Relaxed structures: BaCaAsF

The outermost plane of Ca on both faces of a (101) film of BaCaAsF was replaced by Zn, Cd or Pb. The film has 16 atoms in its cell. They relaxed, at the in-plane lattice that an earlier step gave it.

A (101) film of BaCaAsF, about 8 Å thick (on the ordered crystal's own axes), relaxed in PBEsol (Quantum ESPRESSO):
16
Lattice="10.5041 0 0 0 4.7147 0 0 0 20.8331" pbc="T T F"
Ca 7.751 2.357 6.492
As 6.139 0 6.576
Ba 3.809 2.357 6.945
F 2.529 0 7.137
As 9.281 2.357 8.966
Ca 7.473 0 9.13
Ba 1.134 0 9.233
F 2.761 2.357 9.299
F 2.41 0 11.534
Ba 4.038 2.357 11.6
Ca 8.203 2.357 11.703
As 6.395 0 11.867
F 2.642 2.357 13.696
Ba 1.363 0 13.888
Ca 7.924 0 14.341
As 9.537 2.357 14.257

A (101) film of BaCaAsF, about 8 Å thick (on the ordered crystal's own axes), relaxed in r2SCAN (VASP):
16
Lattice="10.5041 0 0 0 4.7147 0 0 0 20.8331" pbc="T T F"
Ca 7.769 2.357 6.441
As 6.136 0 6.52
Ba 3.777 2.357 6.871
F 2.493 0 7.087
As 9.277 2.357 8.956
Ca 7.455 0 9.111
Ba 1.145 0 9.229
F 2.768 2.357 9.27
F 2.404 0 11.563
Ba 4.026 2.357 11.605
Ca 8.221 2.357 11.722
As 6.398 0 11.877
F 2.679 2.357 13.746
Ba 1.395 0 13.962
As 9.539 2.357 14.313
Ca 7.907 0 14.392

A (101) film of BaCaAsF, about 8 Å thick (on the ordered crystal's own axes), relaxed in PBEsol+D3 (SIESTA):
16
Lattice="10.5041 0 0 0 4.7147 0 0 0 20.8331" pbc="T T F"
Ca 7.722 2.357 6.516
As 6.098 0 6.603
Ba 3.775 2.357 6.974
F 2.488 0 7.144
As 9.293 2.357 8.955
Ca 7.456 0 9.146
Ba 1.127 0 9.246
F 2.747 2.357 9.314
F 2.425 0 11.519
Ba 4.045 2.357 11.587
Ca 8.22 2.357 11.687
As 6.383 0 11.878
F 2.683 2.357 13.69
Ba 1.397 0 13.859
As 9.577 2.357 14.23
Ca 7.954 0 14.317

A (101) film of BaCaAsF, about 8 Å thick (on the ordered crystal's own axes), with Zn for the outermost Ca, relaxed in PBEsol (Quantum ESPRESSO):
16
Lattice="10.5041 0 0 0 4.7147 0 0 0 20.8697" pbc="T T F"
As 6.172 0 6.75
Ba 3.872 2.357 6.979
F 2.591 0 7.194
Zn 7.353 2.357 7.238
As 9.235 2.357 8.935
Ba 1.15 0 9.229
Ca 7.595 0 9.181
F 2.723 2.357 9.318
F 2.449 0 11.551
Ba 4.022 2.357 11.641
Ca 8.081 2.357 11.689
As 6.441 0 11.935
Zn 8.323 0 13.632
F 2.581 2.357 13.676
Ba 1.299 0 13.891
As 9.503 2.357 14.119

A (101) film of BaCaAsF, about 8 Å thick (on the ordered crystal's own axes), with Zn for the outermost Ca, relaxed in r2SCAN (VASP):
16
Lattice="10.5041 0 0 0 4.7147 0 0 0 20.8697" pbc="T T F"
As 6.207 0 6.675
Ba 3.857 2.357 6.902
F 2.579 0 7.148
Zn 7.39 2.357 7.163
As 9.233 2.357 8.917
Ba 1.162 0 9.215
Ca 7.566 0 9.163
F 2.742 2.357 9.29
F 2.429 0 11.579
Ba 4.01 2.357 11.655
Ca 8.11 2.357 11.707
As 6.443 0 11.953
Zn 8.286 0 13.707
F 2.592 2.357 13.722
Ba 1.314 0 13.968
As 9.469 2.357 14.194

A (101) film of BaCaAsF, about 8 Å thick (on the ordered crystal's own axes), with Cd for the outermost Ca, relaxed in PBEsol (Quantum ESPRESSO):
16
Lattice="10.5041 0 0 0 4.7147 0 0 0 20.8697" pbc="T T F"
As 6.061 0 6.694
Ba 3.773 2.357 6.935
Cd 7.379 2.357 7.034
F 2.518 0 7.165
As 9.278 2.357 8.997
Ca 7.576 0 9.153
Ba 1.143 0 9.256
F 2.73 2.357 9.303
F 2.442 0 11.566
Ba 4.028 2.357 11.613
Ca 8.1 2.357 11.717
As 6.398 0 11.873
F 2.653 2.357 13.705
Cd 8.297 0 13.836
Ba 1.399 0 13.934
As 9.615 2.357 14.176

A (101) film of BaCaAsF, about 8 Å thick (on the ordered crystal's own axes), with Cd for the outermost Ca, relaxed in r2SCAN (VASP):
16
Lattice="10.5041 0 0 0 4.7147 0 0 0 20.8697" pbc="T T F"
As 6.054 0 6.638
Ba 3.718 2.357 6.86
Cd 7.384 2.357 6.965
F 2.474 0 7.122
As 9.267 2.357 8.976
Ca 7.543 0 9.136
Ba 1.144 0 9.257
F 2.731 2.357 9.277
F 2.44 0 11.593
Ba 4.028 2.357 11.613
Ca 8.133 2.357 11.734
As 6.409 0 11.894
F 2.698 2.357 13.747
Cd 8.291 0 13.905
Ba 1.453 0 14.01
As 9.622 2.357 14.232

A (101) film of BaCaAsF, about 8 Å thick (on the ordered crystal's own axes), with Pb for the outermost Ca, relaxed in PBEsol (Quantum ESPRESSO):
16
Lattice="10.5041 0 0 0 4.7147 0 0 0 20.8697" pbc="T T F"
Pb 8.042 2.357 6.405
As 6.255 0 6.665
Ba 4.026 2.357 7.011
F 2.701 0 7.19
As 9.31 2.357 9.026
Ca 7.575 0 9.142
Ba 1.216 0 9.193
F 2.806 2.357 9.316
F 2.366 0 11.554
Ba 3.955 2.357 11.677
Ca 8.1 2.357 11.728
As 6.366 0 11.844
F 2.471 2.357 13.68
Ba 1.146 0 13.858
As 9.421 2.357 14.205
Pb 7.633 0 14.465

A (101) film of BaCaAsF, about 8 Å thick (on the ordered crystal's own axes), with Pb for the outermost Ca, relaxed in r2SCAN (VASP):
16
Lattice="10.5041 0 0 0 4.7147 0 0 0 20.8697" pbc="T T F"
Pb 8.063 2.357 6.346
As 6.249 0 6.614
Ba 3.976 2.357 6.928
F 2.659 0 7.141
As 9.303 2.357 9.008
Ca 7.552 0 9.122
Ba 1.219 0 9.191
F 2.811 2.357 9.287
F 2.36 0 11.582
Ba 3.953 2.357 11.678
Ca 8.123 2.357 11.748
As 6.373 0 11.862
F 2.512 2.357 13.729
Ba 1.196 0 13.942
As 9.427 2.357 14.256
Pb 7.613 0 14.523

A (101) film of BaCaAsF, about 8 Å thick (on the ordered crystal's own axes), with Pb for the outermost Ca, relaxed in PBEsol+D3 (SIESTA):
16
Lattice="10.5041 0 0 0 4.7147 0 0 0 20.8697" pbc="T T F"
Pb 8.108 2.357 6.397
As 6.287 0 6.675
Ba 4.067 2.357 7.052
F 2.75 0 7.208
As 9.358 2.357 9.067
Ba 1.241 0 9.182
Ca 7.602 0 9.155
F 2.823 2.357 9.326
F 2.348 0 11.544
Ba 3.931 2.357 11.687
Ca 8.074 2.357 11.715
As 6.317 0 11.802
F 2.422 2.357 13.662
Ba 1.104 0 13.818
As 9.388 2.357 14.195
Pb 7.567 0 14.473
